Relaxed structures: Ba2CaF6

Films of Ba2CaF6 with (11-20) faces were cut to different thicknesses. Each has the bulk's composition, and bare surfaces. Indices refer to the conventional cell of the ordered crystal (P-3m1). On the cubic axes of the simpler crystal in which Ca and Ba aren't told apart, (11-20) is of the type {110}. The in-plane lattice was held at the bulk's, and all atoms relaxed.

The (11-20) surface of Ba2CaF6 (P-3m1), 4.2 Å film, relaxed in PBEsol (Quantum ESPRESSO):
18
Lattice="10.1816 0 0 0 7.2893 0 0 0 15.1127" pbc="T T F"
F 0.667 1.453 6.44
F 9.515 5.836 6.44
F 5.926 1.14 6.521
F 4.255 6.149 6.521
Ba 3.303 1.303 6.606
Ba 6.879 5.987 6.606
F 7.961 3.609 6.665
F 2.22 3.68 6.665
Ca 0 3.645 7.106
Ca 0 0 8.006
F 2.22 0.035 8.448
F 7.961 7.254 8.448
Ba 6.879 2.342 8.506
Ba 3.303 4.947 8.506
F 4.255 2.504 8.592
F 5.926 4.785 8.592
F 9.515 2.192 8.673
F 0.667 5.098 8.673

The (11-20) surface of Ba2CaF6 (P-3m1), 6.3 Å film, relaxed in PBEsol (Quantum ESPRESSO):
27
Lattice="10.1816 0 0 0 7.2893 0 0 0 17.2255" pbc="T T F"
Ba 3.228 1.186 6.52
F 5.862 1.176 6.522
F 2.236 3.59 6.458
F 7.946 3.7 6.458
F 4.319 6.114 6.522
Ba 6.953 6.103 6.52
F 0.649 1.361 6.768
F 9.533 5.928 6.768
Ca 0 3.645 6.862
Ca 0 0 8.613
F 7.852 0.021 8.613
F 4.111 2.356 8.613
Ba 6.822 2.435 8.613
F 9.372 2.536 8.613
F 0.809 4.754 8.613
Ba 3.36 4.854 8.613
F 6.07 4.933 8.613
F 2.33 7.268 8.613
Ca 0 3.645 10.363
F 0.649 1.361 10.457
F 9.533 5.928 10.457
Ba 3.228 1.186 10.705
F 5.862 1.176 10.704
F 4.319 6.114 10.704
Ba 6.953 6.103 10.705
F 2.236 3.59 10.767
F 7.946 3.7 10.767

The (11-20) surface of Ba2CaF6 (P-3m1), 8.5 Å film, relaxed in PBEsol (Quantum ESPRESSO):
36
Lattice="10.1816 0 0 0 7.2893 0 0 0 19.3382" pbc="T T F"
F 5.86 1.174 6.446
F 4.321 6.115 6.446
Ba 3.223 1.19 6.528
F 2.192 3.603 6.518
F 7.99 3.686 6.518
Ba 6.959 6.099 6.528
F 0.601 1.395 6.812
F 9.58 5.894 6.812
Ca 0 3.645 7.077
F 7.831 0.042 8.545
Ba 6.846 2.437 8.491
Ba 3.335 4.852 8.491
F 2.35 7.247 8.545
Ca 0 0 8.557
F 4.168 2.368 8.58
F 6.013 4.921 8.58
F 9.407 2.518 8.846
F 0.774 4.771 8.846
F 0.774 1.127 10.493
F 9.407 6.163 10.493
Ba 3.335 1.208 10.847
F 6.013 1.277 10.759
Ca 0 3.645 10.781
F 2.35 3.603 10.794
F 7.831 3.687 10.794
F 4.168 6.013 10.759
Ba 6.846 6.082 10.847
Ca 0 0 12.262
F 9.58 2.249 12.526
F 0.601 5.04 12.526
F 7.99 0.041 12.82
Ba 6.959 2.455 12.81
Ba 3.223 4.835 12.81
F 2.192 7.248 12.82
F 4.321 2.471 12.893
F 5.86 4.819 12.893
